Computed properties of IrRuCo2Ni4Al8 (Fmm2)

IrRuCo2Ni4Al8 was derived from RuCoNi2Al4 (Pmm2; itself made from RuAl by substitution) by replacing 50% of the Ru by Ir in an ordered pattern.

VASP relaxed the cell in PBEsol, with PBE PAW potentials (Al, Co, Ni, Ru_pv, Ir), a 450 eV cutoff, Gaussian smearing of 0.1 eV. That geometry also served for r2SCAN (VASP). A copy was also relaxed with the machine-learned potential PET-OMat-S.

Computing times, on virtual CPUs of a shared Intel Xeon server
Method | k-points | One run
PBEsol (VASP) | 7×7×7 | 3.9 min on 12 CPUs
r2SCAN (VASP) | 7×7×7 | 8.8 min on 16 CPUs
MS-B86bl (VASP) | 7×7×7 | 7.5 min on 16 CPUs
PET-OMat-S | n/a | under 1 s on 1 CPU
One run is the wall time to compute the 16-atom cell from scratch, at fixed geometry with those k-points, plus any analysis of its bands, orbitals and charges, which differs between methods.

The spins were started parallel, and another order may lie lower.

The crystal is orthorhombic (Fmm2). Its primitive cell in extended XYZ format, in Å:
16
Lattice="-2.9175 4.0722 0 -2.9175 -4.0722 0 2.9175 0 8.1365" pbc="T T T"
Al 0.018 0 0.058
Al -2.935 0 0.058
Al 0 2.036 6.061
Al 0 -2.036 6.061
Al -0.02 0 4.026
Al -2.897 0 4.026
Al -2.918 -2.036 2.055
Al -2.918 2.036 2.055
Co -1.459 -2.044 4.022
Co -1.459 2.044 4.022
Ni -1.459 -2.029 0.022
Ni -1.459 2.029 0.022
Ni -4.376 0 2.073
Ni -1.459 0 2.02
Ir 1.459 0 6.117
Ru -1.459 0 6.122

At 0 K, PET-OMat-S finds no imaginary vibration in a supercell of 64 atoms.

Method | Formation energy (eV/atom) | Spin moment per atom (μB) | Volume per atom (Å³) | Bulk modulus (GPa)
PBEsol | −0.690 | 0.04 | 12.08 | n/a
PET-OMat-S | −0.676 | n/a | 12.40 | 172
r2SCAN | n/a | 0.16 | n/a | n/a

It has no band gap in PBEsol, and the states at the Fermi level are mainly Ni d and Co d. With 9×9×9 k-points in place of 7×7×7, PBEsol converged to another spin state.